Crystal record: GdPd9Tl2 (R-3m)

The starting structure is that of Mg2LaNi9 (R-3m), with La replaced by Gd, Ni replaced by Pd, and Mg replaced by Tl.

VASP relaxed the atoms and the lattice in PBE+U, with PBE PAW potentials (Pd, Gd, Tl_d), a 520 eV cutoff, Gaussian smearing of 0.1 eV, U = 6 eV on Gd f and 6×6×6 k-points along the computed cell's own vectors. The spins are collinear and spin–orbit coupling is left out, so no moment has an orbital part. An atom's moment is the part within a sphere round it, so the atoms' moments needn't add up to the cell's. In a test, a search of spin orders like the one below ended with antiparallel spins for three in four known antiferromagnets, and with parallel ones for seven in eight ferromagnets.

Computing times, on virtual CPUs of a shared Intel Xeon server
Method | k-points | Work | Runs | Total CPU time
PBE+U (VASP) | 6×6×6 | 1 cell of 12 atoms, relaxed | 6 | 12 h
A total includes any relaxation, mostly from another method's geometry, and further runs for band edges, spin states, other properties or references, whose cells and meshes can differ.

A machine-learned potential finds that the relaxed structure, once disturbed, distorts and gains about 12 meV per atom or more. The PBE+U formation energy is against the pure elements, each relaxed by the same method, and has no fitted corrections. In a test on known compounds, such values lay typically 0.05 eV per atom from measured enthalpies, and over 0.18 in one case of ten. It doesn't show whether the crystal is stable against other compounds.

Property | Method and value
Net spin moment of the 12-atom cell | PBE+U gives 7.01 μB
Formation energy | PBE+U gives −0.296 eV/atom
Volume | PBE+U gives 18.55 Å³ per atom

In PBE+U the state given has parallel spins, and no gap or one of under 0.1 eV. Its spins started with sizes of 7 μB on Gd. The crystal was first relaxed from a start with parallel spins, and two other patterns of signs were then tried at that geometry. The first state is the one given. The nearest other had antiparallel spins that cancel, and lay within 1 meV per atom of Gd of it, above or below. So small a difference leaves the true order open. The relaxation kept the symmetry of the atoms and their starting spins. Any distortions of under 0.02 Å were then averaged out.

The crystal is trigonal, R-3m (No. 166, hexagonal axes), with a = 5.386 Å, c = 26.582 Å. These and the sites are of the conventional cell, and the computed one has 12 atoms.

Element | Site | Position | Spin moment in PBE+U (μB)
Pd | 18h | 0.5016, 0.0032, 0.0845 | −0.02
Pd | 6c | 0, 0, 0.3334 | −0.03
Pd | 3b | 0, 0, 1/2 | −0.01
Gd | 3a | 0, 0, 0 | 6.89
Tl | 6c | 0, 0, 0.1396 | 0.00